Relaxed structures: NbMo2

The amount of Ta in NbMo2 was varied, by putting it in place of one Nb atom in cells of 36, 24 and 12 atoms. In each cell the atoms and the lattice relaxed.

NbMo2 (Fmmm), relaxed in revTPSS (VASP):
{"group": "Fmmm", "cell": {"a": 3.188, "b": 4.536, "c": 13.488}, "sites": [["Mo", "8i", 0, 0, 0.3302], ["Nb", "4a", 0, 0, 0]]}

Ta substituting for Nb in NbMo2 (Fmmm), 8.33% Ta, relaxed in PBE (VASP):
{"group": "Immm", "cell": {"a": 9.13, "b": 9.605, "c": 13.52}, "sites": [["Mo", "4i", 0, 0, 0.3304], ["Mo", "4j", 0, 0.5, 0.1696], ["Mo", "8l", 0, 0.1668, 0.1696], ["Mo", "8l", 0, 0.3334, 0.3303], ["Mo", "8m", 0.2497, 0, 0.1692], ["Mo", "16o", 0.2499, 0.1665, 0.3303], ["Nb", "2b", 0, 0.5, 0.5], ["Nb", "4f", 0.2498, 0.5, 0], ["Nb", "4g", 0, 0.3328, 0], ["Nb", "4h", 0, 0.1664, 0.5], ["Nb", "8n", 0.2492, 0.3329, 0.5], ["Ta", "2a", 0, 0, 0]]}

Ta substituting for Nb in NbMo2 (Fmmm), 12.5% Ta, relaxed in PBE (VASP):
{"group": "C2/m", "cell": {"a": 12.817, "b": 9.112, "c": 8.299, "beta": 125.29}, "sites": [["Mo", "4i", 0.0022, 0.5, 0.3392], ["Mo", "4i", 0.0023, 0, 0.3392], ["Mo", "4i", 0.2476, 0.5, 0.6604], ["Mo", "4i", 0.2477, 0, 0.6608], ["Mo", "8j", 0.1227, 0.25, 0.6606], ["Mo", "8j", 0.127, 0.2497, 0.3385], ["Nb", "2b", 0, 0.5, 0], ["Nb", "4i", 0.2493, 0, 0.9999], ["Nb", "8j", 0.1252, 0.2509, 0], ["Ta", "2a", 0, 0, 0]]}

Ta substituting for Nb in NbMo2 (Fmmm), 25% Ta, relaxed in PBE (VASP):
{"group": "C2/m", "cell": {"a": 9.121, "b": 6.413, "c": 7.14, "beta": 108.62}, "sites": [["Mo", "4i", 0.1646, 0, 0.6612], ["Mo", "4i", 0.166, 0.5, 0.661], ["Mo", "8j", 0.0849, 0.2502, 0.3397], ["Nb", "2b", 0, 0.5, 0], ["Nb", "4e", 0.25, 0.25, 0], ["Ta", "2a", 0, 0, 0]]}

Ta substituting for Nb in NbMo2 (Fmmm), 25% Ta, relaxed in revTPSS (VASP):
{"group": "C2/m", "cell": {"a": 9.065, "b": 6.381, "c": 7.11, "beta": 108.58}, "sites": [["Mo", "4i", 0.1645, 0, 0.661], ["Mo", "4i", 0.166, 0.5, 0.6606], ["Mo", "8j", 0.0849, 0.2499, 0.3397], ["Nb", "2b", 0, 0.5, 0], ["Nb", "4e", 0.25, 0.25, 0], ["Ta", "2a", 0, 0, 0]]}
